Relaxed structures: La3CuSnS7

In La3CuSnS7, one Cu atom in 4 was replaced by Zn or Ag. All runs used one cell of 48 atoms, in which the atoms and the lattice relaxed.

Zn substituting for Cu in La3CuSnS7 (P63), 1 in 4, relaxed in r2SCAN:
{"group": "P3", "cell": {"a": 10.187, "c": 12.825}, "sites": [["Cu", "1a", 0, 0, 0.2872], ["Cu", "1a", 0, 0, 0.536], ["Cu", "1a", 0, 0, 0.7812], ["La", "3d", 0.1513, 0.3629, 0.4935], ["La", "3d", 0.1524, 0.3699, 0.9904], ["La", "3d", 0.3601, 0.2108, 0.7388], ["La", "3d", 0.362, 0.2152, 0.2428], ["S", "1b", "1/3", "2/3", 0.4098], ["S", "1b", "1/3", "2/3", 0.8896], ["S", "1c", "2/3", "1/3", 0.1427], ["S", "1c", "2/3", "1/3", 0.6409], ["S", "3d", 0.0842, 0.562, 0.6283], ["S", "3d", 0.0846, 0.5652, 0.1177], ["S", "3d", 0.1055, 0.2518, 0.2737], ["S", "3d", 0.107, 0.2515, 0.7749], ["S", "3d", 0.25, 0.143, 0.0267], ["S", "3d", 0.2518, 0.145, 0.5232], ["S", "3d", 0.522, 0.0879, 0.3745], ["S", "3d", 0.524, 0.0898, 0.8733], ["Sn", "1b", "1/3", "2/3", 0.2111], ["Sn", "1b", "1/3", "2/3", 0.703], ["Sn", "1c", "2/3", "1/3", 0.4552], ["Sn", "1c", "2/3", "1/3", 0.9565], ["Zn", "1a", 0, 0, 0.0636]]}

Zn substituting for Cu in La3CuSnS7 (P63), 1 in 4, relaxed in PBEsol:
{"group": "P3", "cell": {"a": 10.184, "c": 12.126}, "sites": [["Cu", "1a", 0, 0, 0.2749], ["Cu", "1a", 0, 0, 0.519], ["Cu", "1a", 0, 0, 0.7631], ["La", "3d", 0.1387, 0.3596, 0.4996], ["La", "3d", 0.1411, 0.3666, 0.998], ["La", "3d", 0.3584, 0.2205, 0.7456], ["La", "3d", 0.3594, 0.2224, 0.2509], ["S", "1b", "1/3", "2/3", 0.4128], ["S", "1b", "1/3", "2/3", 0.9088], ["S", "1c", "2/3", "1/3", 0.1578], ["S", "1c", "2/3", "1/3", 0.6566], ["S", "3d", 0.0833, 0.5693, 0.6273], ["S", "3d", 0.0845, 0.5711, 0.1267], ["S", "3d", 0.0973, 0.251, 0.262], ["S", "3d", 0.0981, 0.251, 0.7636], ["S", "3d", 0.2511, 0.1529, 0.5116], ["S", "3d", 0.252, 0.1528, 0.0149], ["S", "3d", 0.5144, 0.0861, 0.3778], ["S", "3d", 0.5159, 0.0868, 0.8771], ["Sn", "1b", "1/3", "2/3", 0.2141], ["Sn", "1b", "1/3", "2/3", 0.7097], ["Sn", "1c", "2/3", "1/3", 0.4609], ["Sn", "1c", "2/3", "1/3", 0.9617], ["Zn", "1a", 0, 0, 0.0463]]}

Ag substituting for Cu in La3CuSnS7 (P63), 1 in 4, relaxed in r2SCAN:
{"group": "P3", "cell": {"a": 10.377, "c": 12.215}, "sites": [["Ag", "1a", 0, 0, 0.0315], ["Cu", "1a", 0, 0, 0.2725], ["Cu", "1a", 0, 0, 0.5213], ["Cu", "1a", 0, 0, 0.7719], ["La", "3d", 0.1331, 0.3579, 0.9987], ["La", "3d", 0.1332, 0.3561, 0.4987], ["La", "3d", 0.357, 0.223, 0.7497], ["La", "3d", 0.3579, 0.224, 0.2482], ["S", "1b", "1/3", "2/3", 0.4042], ["S", "1b", "1/3", "2/3", 0.9035], ["S", "1c", "2/3", "1/3", 0.1539], ["S", "1c", "2/3", "1/3", 0.6536], ["S", "3d", 0.0926, 0.5758, 0.6282], ["S", "3d", 0.0933, 0.5758, 0.1284], ["S", "3d", 0.0946, 0.2481, 0.2633], ["S", "3d", 0.0949, 0.2479, 0.7662], ["S", "3d", 0.2478, 0.1533, 0.5147], ["S", "3d", 0.2691, 0.1659, 0.0133], ["S", "3d", 0.5165, 0.0926, 0.3785], ["S", "3d", 0.5171, 0.0927, 0.8771], ["Sn", "1b", "1/3", "2/3", 0.2113], ["Sn", "1b", "1/3", "2/3", 0.7102], ["Sn", "1c", "2/3", "1/3", 0.4608], ["Sn", "1c", "2/3", "1/3", 0.9607]]}

Ag substituting for Cu in La3CuSnS7 (P63), 1 in 4, relaxed in PBEsol:
{"group": "P3", "cell": {"a": 10.261, "c": 11.914}, "sites": [["Ag", "1a", 0, 0, 0.0231], ["Cu", "1a", 0, 0, 0.268], ["Cu", "1a", 0, 0, 0.5158], ["Cu", "1a", 0, 0, 0.766], ["La", "3d", 0.1318, 0.3574, 0.001], ["La", "3d", 0.132, 0.3558, 0.5011], ["La", "3d", 0.3567, 0.2241, 0.7514], ["La", "3d", 0.3572, 0.2248, 0.2508], ["S", "1b", "1/3", "2/3", 0.411], ["S", "1b", "1/3", "2/3", 0.9104], ["S", "1c", "2/3", "1/3", 0.1606], ["S", "1c", "2/3", "1/3", 0.6602], ["S", "3d", 0.089, 0.5752, 0.629], ["S", "3d", 0.0897, 0.5754, 0.1291], ["S", "3d", 0.0936, 0.2494, 0.2598], ["S", "3d", 0.0939, 0.2492, 0.7618], ["S", "3d", 0.2492, 0.1556, 0.5106], ["S", "3d", 0.2695, 0.1682, 0.0099], ["S", "3d", 0.5135, 0.0889, 0.3792], ["S", "3d", 0.514, 0.089, 0.8777], ["Sn", "1b", "1/3", "2/3", 0.2133], ["Sn", "1b", "1/3", "2/3", 0.7124], ["Sn", "1c", "2/3", "1/3", 0.4626], ["Sn", "1c", "2/3", "1/3", 0.9626]]}
